TaNbAsBi (Pc)

This crystal was derived from TaNbAsP (Pc; itself made from NbP by substitution) by replacing P by Bi.

Our DFT code relaxed the cell in r2SCAN, with our DFT code's soft PAW datasets, plane waves to 500 eV, Gaussian smearing of 0.1 eV. A copy was also relaxed with the hybrid HSE06 (our DFT code), PBEsol (our DFT code) and the machine-learned potential PET-OMAD-S.

Computing times, on virtual CPUs of a shared AMD EPYC server
Method | k-points | One run
r2SCAN (our DFT code) | 9×8×7 | 3.5 min on 1 CPU
PBEsol (our DFT code) | 9×8×7 | 2.1 min on 1 CPU
OFR2 (VASP) | 9×8×7 | not given
r2SCAN+SOC (our DFT code) | 9×8×7 | 2.2 min on 4 CPUs
HSE06 (our DFT code) | 9×8×7 | 91 s on 12 CPUs
HISS (our DFT code) | 9×8×7 | 1.8 min on 12 CPUs
PET-OMAD-S | n/a | under 1 s on 1 CPU
One run is the wall time to compute the 8-atom cell from scratch, at fixed geometry with those k-points, plus any analysis of its bands, orbitals and charges, which differs between methods.

HSE06 tends to make a metal's bands too wide and its moments too large, so a GGA is often nearer to measurement. The density of states is a broadened average over interpolated bands, and can be 20% or more from the value at the Fermi level itself.

The crystal is monoclinic (Pc). Its primitive cell in extended XYZ format, in Å:
8
Lattice="-1.9876 4.7608 0 0 0 5.164 6.6056 -0.0329 0" pbc="T T T"
Bi 3.262 2.833 3.18
Bi -0.041 2.849 1.984
As 0.896 0.343 4.483
As 4.199 0.327 0.681
Nb 3.282 0.081 3.37
Nb -0.021 0.097 1.794
Ta 5.638 2.214 4.601
Ta 2.335 2.23 0.563

Property | Method and value
Formation energy (eV/atom) | r2SCAN gives −0.037, HSE06 gives −0.109, PBEsol gives −0.038, PET-OMAD-S gives −0.047
Volume per atom (Å³) | r2SCAN gives 20.26, HSE06 gives 19.90, PBEsol gives 19.78, PET-OMAD-S gives 19.81
Bulk modulus (GPa) | PET-OMAD-S gives 142
Density of states at E_F (states/eV per atom) | r2SCAN gives 0.21, HSE06 gives 0.15, PBEsol gives 0.23
Highest phonon at Γ (cm⁻¹) | r2SCAN gives 256, PBEsol gives 263, PET-OMAD-S gives 264

It has no band gap in r2SCAN, and the states at the Fermi level are mainly Nb d and Ta d. It has none in HSE06 or HISS either. Local-orbital optB88-vdW in the program CP2K disagrees on the formation energy, giving 0.136 eV/atom.

At 0 K, r2SCAN finds no imaginary vibration at the zone centre.